Relaxed structures: TaNb2WSe8

In TaNb2WSe8, every Ta atom was replaced by V or Mo. Each began in the structure of TaNb2WSe8, and the atoms and the lattice relaxed within its symmetry.

TaNb2WSe8 (Pmm2), relaxed in rVV10 (our DFT code):
{"group": "Pmm2", "cell": {"a": 3.464, "b": 13.044, "c": 6.01}, "sites": [["Nb", "1a", 0, 0, 0.676], ["Nb", "1b", 0, 0.5, 0.3224], ["Se", "2g", 0, 0.1284, 0.3346], ["Se", "2g", 0, 0.374, 0.6698], ["Se", "2h", 0.5, 0.1328, 0.8337], ["Se", "2h", 0.5, 0.3685, 0.1622], ["Ta", "1c", 0.5, 0, 0.1586], ["W", "1d", 0.5, 0.5, 0.8424]]}

TaNb2WSe8 (Pmm2), relaxed in rev-vdW-DF2 (VASP):
{"group": "Pmm2", "cell": {"a": 3.413, "b": 12.927, "c": 5.924}, "sites": [["Nb", "1a", 0, 0, 0.6754], ["Nb", "1b", 0, 0.5, 0.3223], ["Se", "2g", 0, 0.129, 0.3338], ["Se", "2g", 0, 0.3738, 0.6705], ["Se", "2h", 0.5, 0.1336, 0.8342], ["Se", "2h", 0.5, 0.3676, 0.1614], ["Ta", "1c", 0.5, 0, 0.1591], ["W", "1d", 0.5, 0.5, 0.8432]]}

TaNb2WSe8 (Pmm2), relaxed in r2SCAN+D3(BJ)-ATM (our DFT code):
{"group": "Pmm2", "cell": {"a": 3.422, "b": 13.037, "c": 5.937}, "sites": [["Nb", "1a", 0, 0, 0.676], ["Nb", "1b", 0, 0.5, 0.3232], ["Se", "2g", 0, 0.1256, 0.3337], ["Se", "2g", 0, 0.3766, 0.6712], ["Se", "2h", 0.5, 0.1305, 0.8327], ["Se", "2h", 0.5, 0.371, 0.1628], ["Ta", "1c", 0.5, 0, 0.1561], ["W", "1d", 0.5, 0.5, 0.8437]]}

TaNb2WSe8 (Pmm2), relaxed in HSE06+D3(BJ) (our DFT code):
{"group": "Pmm2", "cell": {"a": 3.349, "b": 12.425, "c": 5.81}, "sites": [["Nb", "1a", 0, 0, 0.6799], ["Nb", "1b", 0, 0.5, 0.3201], ["Se", "2g", 0, 0.1312, 0.3367], ["Se", "2g", 0, 0.3707, 0.6689], ["Se", "2h", 0.5, 0.1383, 0.8317], ["Se", "2h", 0.5, 0.3637, 0.1625], ["Ta", "1c", 0.5, 0, 0.1548], ["W", "1d", 0.5, 0.5, 0.8453]]}

VNb2WSe8 (Pmm2), spin-polarized, relaxed in rVV10 (our DFT code):
{"group": "Pmm2", "cell": {"a": 3.443, "b": 12.973, "c": 5.959}, "sites": [["Nb", "1a", 0, 0, 0.6661], ["Nb", "1b", 0, 0.5, 0.3241], ["Se", "2g", 0, 0.1257, 0.3246], ["Se", "2g", 0, 0.3727, 0.6712], ["Se", "2h", 0.5, 0.1297, 0.8404], ["Se", "2h", 0.5, 0.367, 0.1642], ["V", "1c", 0.5, 0, 0.1646], ["W", "1d", 0.5, 0.5, 0.8443]]}

VNb2WSe8 (Pmm2), spin-polarized, relaxed in HSE06+D3(BJ) (our DFT code):
{"group": "Pmm2", "cell": {"a": 3.331, "b": 12.402, "c": 5.765}, "sites": [["Nb", "1a", 0, 0, 0.6646], ["Nb", "1b", 0, 0.5, 0.3253], ["Se", "2g", 0, 0.1294, 0.3245], ["Se", "2g", 0, 0.3692, 0.6728], ["Se", "2h", 0.5, 0.1334, 0.8383], ["Se", "2h", 0.5, 0.3635, 0.1654], ["V", "1c", 0.5, 0, 0.1644], ["W", "1d", 0.5, 0.5, 0.8439]]}

MoNb2WSe8 (Pmm2), relaxed in rVV10 (our DFT code):
{"group": "Pmm2", "cell": {"a": 3.428, "b": 13.011, "c": 5.943}, "sites": [["Mo", "1c", 0.5, 0, 0.1613], ["Nb", "1a", 0, 0, 0.6721], ["Nb", "1b", 0, 0.5, 0.3228], ["Se", "2g", 0, 0.1278, 0.3294], ["Se", "2g", 0, 0.3729, 0.6703], ["Se", "2h", 0.5, 0.1318, 0.8363], ["Se", "2h", 0.5, 0.3666, 0.1636], ["W", "1d", 0.5, 0.5, 0.8446]]}

MoNb2WSe8 (Pmm2), relaxed in r2SCAN+D3(BJ)-ATM (our DFT code):
{"group": "Pmm2", "cell": {"a": 3.385, "b": 12.994, "c": 5.867}, "sites": [["Mo", "1c", 0.5, 0, 0.1601], ["Nb", "1a", 0, 0, 0.6739], ["Nb", "1b", 0, 0.5, 0.3219], ["Se", "2g", 0, 0.1251, 0.3293], ["Se", "2g", 0, 0.3755, 0.6704], ["Se", "2h", 0.5, 0.1297, 0.8367], ["Se", "2h", 0.5, 0.3689, 0.1631], ["W", "1d", 0.5, 0.5, 0.8451]]}

MoNb2WSe8 (Pmm2), relaxed in HSE06+D3(BJ) (our DFT code):
{"group": "Pmm2", "cell": {"a": 3.307, "b": 12.386, "c": 5.734}, "sites": [["Mo", "1c", 0.5, 0, 0.1562], ["Nb", "1a", 0, 0, 0.6758], ["Nb", "1b", 0, 0.5, 0.3218], ["Se", "2g", 0, 0.1306, 0.3293], ["Se", "2g", 0, 0.3693, 0.6699], ["Se", "2h", 0.5, 0.1371, 0.8358], ["Se", "2h", 0.5, 0.3618, 0.1645], ["W", "1d", 0.5, 0.5, 0.847]]}
